Relaxed structures: MgO

In MgO, one Mg atom in 27 was replaced by Al, Cu or Zn. All runs used one cell of 54 atoms, in which the atoms and the lattice relaxed.

Al substituting for Mg in MgO (Fm-3m), 1 in 27, relaxed in r2SCAN (VASP):
{"group": "Fm-3m", "cell": {"a": 12.63}, "sites": [["Al", "4a", 0, 0, 0], ["Mg", "24e", 0, 0, 0.3344], ["Mg", "32f", 0.1669, 0.1669, 0.3331], ["Mg", "48h", 0, 0.1672, 0.1672], ["O", "4b", 0, 0, 0.5], ["O", "24e", 0, 0, 0.157], ["O", "32f", 0.1664, 0.1664, 0.1664], ["O", "48i", 0, 0.1664, 0.3336]]}

Al substituting for Mg in MgO (Fm-3m), 1 in 27, relaxed in PBEsol (VASP):
{"group": "Fm-3m", "cell": {"a": 12.675}, "sites": [["Al", "4a", 0, 0, 0], ["Mg", "24e", 0, 0, 0.3344], ["Mg", "32f", 0.1669, 0.1669, 0.3331], ["Mg", "48h", 0, 0.1672, 0.1672], ["O", "4b", 0, 0, 0.5], ["O", "24e", 0, 0, 0.157], ["O", "32f", 0.1664, 0.1664, 0.1664], ["O", "48i", 0, 0.1664, 0.3336]]}

Cu substituting for Mg in MgO (Fm-3m), 1 in 27, spin-polarized, relaxed in r2SCAN (VASP):
{"group": "Fm-3m", "cell": {"a": 12.589}, "sites": [["Cu", "4a", 0, 0, 0], ["Mg", "24e", 0, 0, 0.334], ["Mg", "32f", 0.1667, 0.1667, 0.3333], ["Mg", "48h", 0, 0.1664, 0.1664], ["O", "4b", 0, 0, 0.5], ["O", "24e", 0, 0, 0.1689], ["O", "32f", 0.1666, 0.1666, 0.1666], ["O", "48i", 0, 0.1666, 0.3334]]}

Cu substituting for Mg in MgO (Fm-3m), 1 in 27, spin-polarized, relaxed in PBEsol (VASP):
{"group": "Fm-3m", "cell": {"a": 12.63}, "sites": [["Cu", "4a", 0, 0, 0], ["Mg", "24e", 0, 0, 0.3341], ["Mg", "32f", 0.1667, 0.1667, 0.3333], ["Mg", "48h", 0, 0.1662, 0.1662], ["O", "4b", 0, 0, 0.5], ["O", "24e", 0, 0, 0.1686], ["O", "32f", 0.1666, 0.1666, 0.1666], ["O", "48i", 0, 0.1666, 0.3334]]}

Zn substituting for Mg in MgO (Fm-3m), 1 in 27, relaxed in r2SCAN (VASP):
{"group": "Fm-3m", "cell": {"a": 12.594}, "sites": [["Mg", "24e", 0, 0, 0.3338], ["Mg", "32f", 0.1666, 0.1666, 0.3334], ["Mg", "48h", 0, 0.1666, 0.1666], ["O", "4b", 0, 0, 0.5], ["O", "24e", 0, 0, 0.1689], ["O", "32f", 0.1666, 0.1666, 0.1666], ["O", "48i", 0, 0.1666, 0.3334], ["Zn", "4a", 0, 0, 0]]}

Zn substituting for Mg in MgO (Fm-3m), 1 in 27, relaxed in PBEsol (VASP):
{"group": "Fm-3m", "cell": {"a": 12.636}, "sites": [["Mg", "24e", 0, 0, 0.3339], ["Mg", "32f", 0.1666, 0.1666, 0.3334], ["Mg", "48h", 0, 0.1666, 0.1666], ["O", "4b", 0, 0, 0.5], ["O", "24e", 0, 0, 0.1687], ["O", "32f", 0.1666, 0.1666, 0.1666], ["O", "48i", 0, 0.1666, 0.3334], ["Zn", "4a", 0, 0, 0]]}
